Relaxed structures: MgPb2S2Se

Films of MgPb2S2Se were cut with (10-10) or (11-20) faces. Each has the bulk's composition, and bare surfaces. Indices refer to the conventional cell of the ordered crystal (P-3m1). The in-plane lattice was held at the bulk's, and all atoms relaxed.

MgPb2S2Se (P-3m1), relaxed in r2SCAN+rVV10:
{"group": "P-3m1", "cell": {"a": 4.047, "c": 10.209}, "sites": [["Mg", "1a", 0, 0, 0], ["Pb", "2d", "1/3", "2/3", 0.3133], ["S", "2d", "1/3", "2/3", 0.8666], ["Se", "1b", 0, 0, 0.5]]}

The (10-10) surface of MgPb2S2Se (P-3m1), 14.0 Å film, relaxed in HSE06:
24
Lattice="4.0682 0 0 0 10.2024 0 0 0 25.8213" pbc="T T F"
Pb 0 3.028 6.51
S 0 9.188 6.701
Se 2.034 4.783 7.272
Mg 2.034 10.066 7.878
Pb 0 7.27 8.48
S 0 1.558 8.842
Pb 2.034 3.325 9.938
S 2.034 8.757 10.006
Se 0 5.194 11.102
Mg 0 0.008 11.313
S 2.034 1.347 12.267
Pb 2.034 6.896 12.37
Pb 0 3.306 13.451
S 0 8.856 13.555
Mg 2.034 10.194 14.508
Se 2.034 5.008 14.72
S 0 1.446 15.815
Pb 0 6.877 15.884
S 2.034 8.645 16.98
Pb 2.034 2.933 17.341
Mg 0 0.136 17.944
Se 0 5.419 18.549
S 2.034 1.014 19.12
Pb 2.034 7.174 19.311

The (10-10) surface of MgPb2S2Se (P-3m1), 14.0 Å film, relaxed in PBEsol:
24
Lattice="4.0373 0 0 0 10.1131 0 0 0 25.8213" pbc="T T F"
Pb 0 3.002 6.622
S 0 9.105 6.74
Se 2.019 4.79 7.366
Mg 2.019 9.978 7.917
Pb 0 7.158 8.529
S 0 1.52 8.926
Pb 2.019 3.304 10.013
S 2.019 8.666 10.056
Se 0 5.182 11.094
Mg 0 10.109 11.272
S 2.019 1.338 12.281
Pb 2.019 6.861 12.403
Pb 0 3.252 13.419
S 0 8.775 13.54
Mg 2.019 0.004 14.549
Se 2.019 4.931 14.728
S 0 1.447 15.765
Pb 0 6.809 15.809
S 2.019 8.593 16.895
Pb 2.019 2.955 17.293
Mg 0 0.135 17.904
Se 0 5.323 18.456
S 2.019 1.008 19.081
Pb 2.019 7.111 19.199

The (10-10) surface of MgPb2S2Se (P-3m1), 14.0 Å film, relaxed in r2SCAN:
24
Lattice="4.068 0 0 0 10.2468 0 0 0 25.8213" pbc="T T F"
Pb 0 3.04 6.518
S 0 9.228 6.7
Se 2.034 4.805 7.282
Mg 2.034 10.112 7.88
Pb 0 7.295 8.479
S 0 1.557 8.853
Pb 2.034 3.344 9.954
S 2.034 8.798 10.014
Se 0 5.225 11.096
Mg 0 0.008 11.303
S 2.034 1.35 12.271
Pb 2.034 6.931 12.373
Pb 0 3.316 13.448
S 0 8.897 13.551
Mg 2.034 10.239 14.519
Se 2.034 5.022 14.725
S 0 1.449 15.807
Pb 0 6.903 15.868
S 2.034 8.69 16.969
Pb 2.034 2.952 17.342
Mg 0 0.135 17.941
Se 0 5.441 18.54
S 2.034 1.019 19.122
Pb 2.034 7.207 19.304

The (10-10) surface of MgPb2S2Se (P-3m1), 14.0 Å film, relaxed in r2SCAN+rVV10:
24
Lattice="4.0466 0 0 0 10.2089 0 0 0 25.8213" pbc="T T F"
Pb 0 3.016 6.561
S 0 9.182 6.721
Se 2.023 4.792 7.321
Mg 2.023 10.067 7.902
Pb 0 7.24 8.498
S 0 1.536 8.888
Pb 2.023 3.332 9.988
S 2.023 8.755 10.037
Se 0 5.217 11.096
Mg 0 -0.001 11.29
S 2.023 1.345 12.277
Pb 2.023 6.917 12.384
Pb 0 3.292 13.437
S 0 8.864 13.544
Mg 2.023 0.001 14.532
Se 2.023 4.992 14.725
S 0 1.454 15.784
Pb 0 6.877 15.834
S 2.023 8.673 16.933
Pb 2.023 2.969 17.323
Mg 0 0.142 17.919
Se 0 5.417 18.501
S 2.023 1.026 19.101
Pb 2.023 7.193 19.261

The (11-20) surface of MgPb2S2Se (P-3m1), 8.1 Å film, relaxed in HSE06:
24
Lattice="10.2024 0 0 0 7.0463 0 0 0 19.0565" pbc="T T F"
Pb 6.888 1.122 6.199
Se 5.101 3.523 6.201
Pb 3.315 5.925 6.199
S 1.493 1.605 6.357
S 8.709 5.441 6.357
Mg 0 3.523 7.03
Mg 0 0 7.446
Se 5.101 0 8.074
S 8.588 1.933 8.113
S 1.615 5.113 8.113
Pb 3.282 2.482 8.189
Pb 6.92 4.564 8.189
Pb 6.92 1.041 10.868
S 1.615 1.59 10.943
S 8.588 5.456 10.943
Pb 3.282 6.005 10.868
Se 5.101 3.523 10.983
Mg 0 3.523 11.611
Mg 0 0 12.026
S 8.709 1.918 12.7
S 1.493 5.128 12.7
Se 5.101 0 12.856
Pb 3.315 2.402 12.857
Pb 6.888 4.645 12.857

The (11-20) surface of MgPb2S2Se (P-3m1), 8.1 Å film, relaxed in PBEsol:
24
Lattice="10.1131 0 0 0 6.9929 0 0 0 19.0565" pbc="T T F"
Se 5.057 3.496 6.192
Pb 6.867 1.117 6.335
Pb 3.246 5.876 6.335
S 1.451 1.543 6.473
S 8.662 5.45 6.473
Mg 0 3.496 7.153
Mg 0 0 7.71
Se 5.057 0 8.187
Pb 3.282 2.473 8.245
Pb 6.831 4.52 8.245
S 8.511 1.964 8.315
S 1.602 5.029 8.315
S 1.602 1.532 10.742
S 8.511 5.461 10.742
Pb 6.831 1.024 10.811
Pb 3.282 5.969 10.811
Se 5.057 3.496 10.87
Mg 0 3.496 11.346
Mg 0 0 11.903
S 8.662 1.954 12.584
S 1.451 5.039 12.584
Pb 3.246 2.38 12.721
Pb 6.867 4.613 12.721
Se 5.057 0 12.865

The (11-20) surface of MgPb2S2Se (P-3m1), 8.1 Å film, relaxed in r2SCAN:
24
Lattice="10.2468 0 0 0 7.046 0 0 0 19.0565" pbc="T T F"
Pb 6.929 1.133 6.227
Se 5.123 3.523 6.198
Pb 3.318 5.913 6.227
S 1.483 1.601 6.402
S 8.764 5.445 6.402
Mg 0 3.523 7.083
Mg 0 0 7.52
Se 5.123 0 8.086
S 8.626 1.938 8.174
Pb 3.304 2.482 8.213
Pb 6.943 4.564 8.213
S 1.621 5.108 8.174
Pb 6.943 1.041 10.844
Pb 3.304 6.005 10.844
S 1.621 1.585 10.883
S 8.626 5.461 10.883
Se 5.123 3.523 10.971
Mg 0 3.523 11.536
Mg 0 0 11.974
S 8.764 1.922 12.654
S 1.483 5.124 12.654
Pb 3.318 2.39 12.83
Pb 6.929 4.656 12.83
Se 5.123 0 12.858

The (11-20) surface of MgPb2S2Se (P-3m1), 8.1 Å film, relaxed in r2SCAN+rVV10:
24
Lattice="10.2089 0 0 0 7.009 0 0 0 19.0565" pbc="T T F"
Se 5.104 3.504 6.199
Pb 6.919 1.127 6.269
Pb 3.29 5.882 6.269
S 1.471 1.58 6.447
S 8.738 5.429 6.447
Mg 0 3.504 7.128
Mg 0 0 7.609
Se 5.104 0 8.119
S 8.595 1.938 8.243
Pb 3.304 2.475 8.239
Pb 6.905 4.534 8.239
S 1.614 5.071 8.243
Pb 6.905 1.029 10.818
S 1.614 1.566 10.813
S 8.595 5.443 10.813
Pb 3.304 5.98 10.818
Se 5.104 3.504 10.938
Mg 0 3.504 11.448
Mg 0 0 11.929
S 8.738 1.924 12.61
S 1.471 5.085 12.61
Pb 3.29 2.378 12.788
Pb 6.919 4.631 12.788
Se 5.104 0 12.858
